Relaxed structures: TiMo3Se3Te5

One point defect at a time was put into TiMo3Se3Te5: Ti-on-Mo antisite (next to 1 Se and 5 Te); Te vacancy (site 1 of 5). The perfect cell has 24 atoms. Its lattice was held, and the atoms relaxed.

TiMo3Se3Te5 (P1), relaxed in r2SCAN+rVV10:
24
Lattice="0 -6.9775 0 1.2596 3.4888 -5.9311 12.7315 -1.7444 5.7523" pbc="T T T"
Mo 4.423 -1.744 -4.292
Mo 4.423 1.745 -4.292
Te 2.444 -3.488 -3.635
Te 2.444 0 -3.635
Te 5.949 -3.489 -2.885
Te 5.949 -0.001 -2.885
Mo 3.773 -3.488 -1.251
Mo 3.773 0.001 -1.251
Se 2.021 -5.232 -0.629
Se 2.021 -1.744 -0.629
Se 8.797 -3.489 -0.21
Se 8.797 0 -0.21
Te 5.386 -5.233 0.078
Te 5.386 -1.744 0.078
Te 12.057 -3.489 0.482
Te 12.057 0 0.482
Mo 10.074 -5.233 1.138
Mo 10.074 -1.745 1.138
Se 8.082 -5.233 2.735
Se 8.082 -1.745 2.735
Te 11.52 -5.234 3.463
Te 11.52 -1.745 3.463
Ti 9.421 -6.978 3.934
Ti 9.421 -3.489 3.934

TiMo3Se3Te5 (started in P1), relaxed in rVV10 (doubtful: it relaxed to a cell whose proportions differ from the given one's by over 8%):
{"group": "Cm", "cell": {"a": 28.003, "b": 3.543, "c": 6.159, "beta": 102.46}, "sites": [["Mo", "2a", 0.1254, 0, 0.4541], ["Mo", "2a", 0.1256, 0.5, 0.9677], ["Mo", "2a", 0.37, 0.5, 0.5268], ["Se", "2a", 0.0665, 0.5, 0.2361], ["Se", "2a", 0.31, 0.5, 0.1403], ["Se", "2a", 0.3129, 0, 0.6434], ["Te", "2a", 0.0588, 0, 0.7281], ["Te", "2a", 0.192, 0, 0.8578], ["Te", "2a", 0.1945, 0.5, 0.363], ["Te", "2a", 0.4369, 0, 0.7665], ["Te", "2a", 0.4401, 0.5, 0.2684], ["Ti", "2a", 0.3675, 0, 0.0479]]}

A neutral Ti-on-Mo antisite (next to 1 Se and 5 Te) in TiMo3Se3Te5 (P1), 24-atom cell, relaxed in r2SCAN+rVV10:
24
Lattice="0 -6.9775 0 1.2596 3.4888 -5.9311 12.7315 -1.7444 5.7523" pbc="T T T"
Ti 4.396 -1.744 -4.362
Mo 4.414 1.743 -4.367
Te 2.438 -3.504 -3.617
Te 2.438 0.015 -3.617
Te 5.918 -3.507 -2.891
Te 5.92 0.017 -2.891
Mo 3.746 -3.562 -1.213
Mo 3.747 0.074 -1.214
Se 2.025 -1.744 -0.68
Se 1.943 -5.233 -0.617
Se 8.81 -3.491 -0.205
Se 8.813 0.003 -0.201
Te 5.374 -1.744 0.033
Te 5.44 -5.233 0.12
Te 12.076 -3.488 0.488
Te 12.07 0 0.489
Mo 10.093 -5.227 1.147
Mo 10.092 -1.75 1.145
Se 8.1 -5.235 2.746
Se 8.096 -1.743 2.739
Te 11.538 -5.233 3.47
Te 11.538 -1.744 3.469
Ti 9.435 -6.979 3.944
Ti 9.434 -3.487 3.938

A neutral Ti-on-Mo antisite (next to 1 Se and 5 Te) in TiMo3Se3Te5 (P1), 24-atom cell, relaxed in rVV10 (doubtful: it relaxed to a cell whose proportions differ from the given one's by over 8%):
24
Lattice="0 -7.0863 0 1.2811 3.5432 -6.0238 12.7443 -1.7716 5.7989" pbc="T T T"
Ti 4.417 -1.771 -4.44
Mo 4.433 1.77 -4.45
Te 2.431 -3.554 -3.687
Te 2.43 0.011 -3.687
Te 5.959 -3.558 -2.948
Te 5.961 0.014 -2.948
Mo 3.751 -3.605 -1.24
Mo 3.752 0.062 -1.242
Se 1.994 -1.771 -0.698
Se 1.927 -5.315 -0.639
Se 8.814 -3.545 -0.242
Se 8.818 0.002 -0.24
Te 5.415 -1.771 0.029
Te 5.468 -5.315 0.106
Te 12.135 -3.543 0.458
Te 12.13 0 0.458
Mo 10.122 -5.309 1.126
Mo 10.12 -1.777 1.124
Se 8.098 -5.316 2.76
Se 8.093 -1.77 2.753
Te 11.576 -5.315 3.494
Te 11.576 -1.772 3.494
Ti 9.441 -7.088 3.983
Ti 9.439 -3.541 3.975

A neutral Te vacancy (site 1 of 5) in TiMo3Se3Te5 (P1), 24-atom cell, relaxed in r2SCAN+rVV10:
23
Lattice="0 -6.9775 0 1.2596 3.4888 -5.9311 12.7315 -1.7444 5.7523" pbc="T T T"
Mo 4.438 -1.822 -4.267
Mo 4.439 1.822 -4.267
Te 2.5 0.001 -3.683
Te 2.431 -3.489 -3.635
Te 5.955 0 -2.894
Mo 3.803 -3.489 -1.311
Mo 3.78 0 -1.255
Se 2.049 -5.194 -0.602
Se 2.049 -1.784 -0.602
Se 8.77 -3.489 -0.208
Se 8.776 0 -0.199
Te 5.4 -5.241 0.066
Te 5.401 -1.736 0.066
Te 12.048 -3.489 0.479
Te 12.023 0 0.485
Mo 10.061 -5.215 1.144
Mo 10.059 -1.763 1.143
Se 8.064 -5.236 2.739
Se 8.065 -1.741 2.738
Te 11.501 -5.23 3.466
Te 11.506 -1.748 3.464
Ti 9.403 -6.978 3.944
Ti 9.402 -3.488 3.926

A neutral Te vacancy (site 1 of 5) in TiMo3Se3Te5 (P1), 24-atom cell, relaxed in rVV10 (doubtful: it relaxed to a cell whose proportions differ from the given one's by over 8%):
23
Lattice="0 -7.0863 0 1.2811 3.5432 -6.0238 12.7443 -1.7716 5.7989" pbc="T T T"
Mo 4.457 -1.857 -4.337
Mo 4.458 1.858 -4.336
Te 2.413 -3.543 -3.698
Te 2.49 0.001 -3.742
Te 5.995 0 -2.942
Mo 3.812 -3.543 -1.341
Mo 3.782 0 -1.275
Se 2.028 -5.276 -0.617
Se 2.028 -1.811 -0.616
Se 8.777 -3.543 -0.251
Se 8.785 0 -0.244
Te 5.435 -5.322 0.064
Te 5.435 -1.764 0.064
Te 12.108 -3.543 0.441
Te 12.086 0 0.446
Mo 10.092 -5.298 1.12
Mo 10.091 -1.789 1.119
Se 8.062 -5.317 2.747
Se 8.062 -1.769 2.746
Te 11.543 -5.312 3.485
Te 11.551 -1.774 3.484
Ti 9.408 -7.087 3.971
Ti 9.413 -3.542 3.954
